Orthorhombic Sn2Zn3O5 from first principles

Sn2Zn3O5 was derived from Mg2Zn3O5 (Imm2; itself made from ZnO by substitution) by replacing Mg by Sn.

Method
Our DFT code relaxed the cell in PBE, with our DFT code's soft PAW datasets, plane waves to 420 eV, Gaussian smearing of 0.1 eV. That geometry also served for mBJ (VASP). A copy was also relaxed with the machine-learned potential SevenNet-l3i5.

Computing times, on virtual CPUs of a shared Intel Xeon (Granite Rapids) server
Method | k-points | One run
PBE (our DFT code) | 9×9×9 | 2.3 min on 4 CPUs
mBJ (VASP) | 9×9×9 | not given
SevenNet-l3i5 | n/a | 1 s on 1 CPU
One run is the wall time to compute the 10-atom cell from scratch, at fixed geometry with those k-points, plus any analysis of its bands, orbitals and charges, which differs between methods.

Structure
The crystal is orthorhombic (Imm2). Its primitive cell in extended XYZ format, in Å:
10
Lattice="3.3812 0 0 0 0 -5.0002 -1.6906 8.8929 2.5001" pbc="T T T"
O 1.691 3.995 0.673
O 1.691 7.317 1.585
O 0 1.576 -0.915
O 0 4.898 -1.827
O 1.691 0 -3.482
Sn 1.691 1.946 -2.336
Sn 0 6.947 0.164
Zn 1.691 5.15 -2.709
Zn 0 0 -4.696
Zn 0 3.743 -0.209

Zn has 4 O at 1.92 to 2.28 Å; Sn has 3 O at 2.24 to 2.26 Å.

Properties
Band gap (eV): PBE gives 0.99, mBJ gives 1.43
Formation energy (eV/atom): PBE gives −1.167, SevenNet-l3i5 gives −1.178
Volume per atom (Å³): PBE gives 15.04, SevenNet-l3i5 gives 15.03
Bulk modulus (GPa): SevenNet-l3i5 gives 73
Harmonic-mean electron mass (m_e): PBE gives 0.541

In PBE the gap is indirect; the valence edge is mainly O p and Sn s. r2SCAN in our DFT code has no result, as its relaxation didn't settle in 14 steps.

Stability
At 0 K, SevenNet-l3i5 finds it unstable, with imaginary vibration in a supercell of 80 atoms (down to 87i cm⁻¹).